ScHfAu4 (P4/mmm)

The starting structure is a calculated one from the Open Quantum Materials Database.

r2SCAN: meta-GGA DFT (our DFT code), gave the structure
HSE06: hybrid DFT (our DFT code), at the r2SCAN geometry
PBEsol: plane-wave DFT (our DFT code), relaxed for itself
PET-OMAD-S: machine-learned potential, relaxed for itself

Computing times, on virtual CPUs of a shared AMD EPYC server
Method | k-points | One run
r2SCAN (our DFT code) | 10×10×4 | 59 s on 1 CPU
r2SCAN (VASP) | 10×10×4 | not given
PBEsol (our DFT code) | 10×10×4 | 35 s on 1 CPU
r2SCAN+D3(BJ) (our DFT code) | 10×10×4 | 38 s on 1 CPU
OFR2 (VASP) | 10×10×4 | not given
mBEEF (VASP) | 10×10×4 | not given
HSE06 (our DFT code) | 10×10×4 | 50 s on 8 CPUs
PET-OMAD-S | n/a | under 1 s on 1 CPU
One run is the wall time to compute the 6-atom cell from scratch, at fixed geometry with those k-points, plus any analysis of its bands, orbitals and charges, which differs between methods.

HSE06 tends to make a metal's bands too wide and its moments too large, so a GGA is often nearer to measurement. The density of states is a broadened average over interpolated bands, and can be 20% or more from the value at the Fermi level itself.

data_ScHfAu4
_symmetry_space_group_name_H-M 'P4/mmm'
_symmetry_Int_Tables_number 123
_cell_length_a 3.55
_cell_length_b 3.55
_cell_length_c 8.712
_cell_angle_alpha 90
_cell_angle_beta 90
_cell_angle_gamma 90
loop_
_atom_site_label
_atom_site_fract_x
_atom_site_fract_y
_atom_site_fract_z
Sc1 0 0 0
Hf1 0.5 0.5 0.5
Au1 0 0 0.3349
Au2 0.5 0.5 0.1651

At 0 K, PBEsol finds no imaginary vibration at the zone centre.

Property | Method and value
Formation energy (eV/atom) | r2SCAN gives −0.766, PBEsol gives −0.755, PET-OMAD-S gives −0.742
Volume per atom (Å³) | r2SCAN gives 18.30, PBEsol gives 17.88, PET-OMAD-S gives 17.86
Bulk modulus (GPa) | PBEsol gives 159, PET-OMAD-S gives 145
Density of states at E_F (states/eV per atom) | r2SCAN gives 0.24, HSE06 gives 0.17, PBEsol gives 0.28
Shear modulus (GPa) | PBEsol gives 62, PET-OMAD-S gives 49
Highest phonon at Γ (cm⁻¹) | PBEsol gives 242, PET-OMAD-S gives 231

It has no band gap in r2SCAN. It has none in HSE06 either.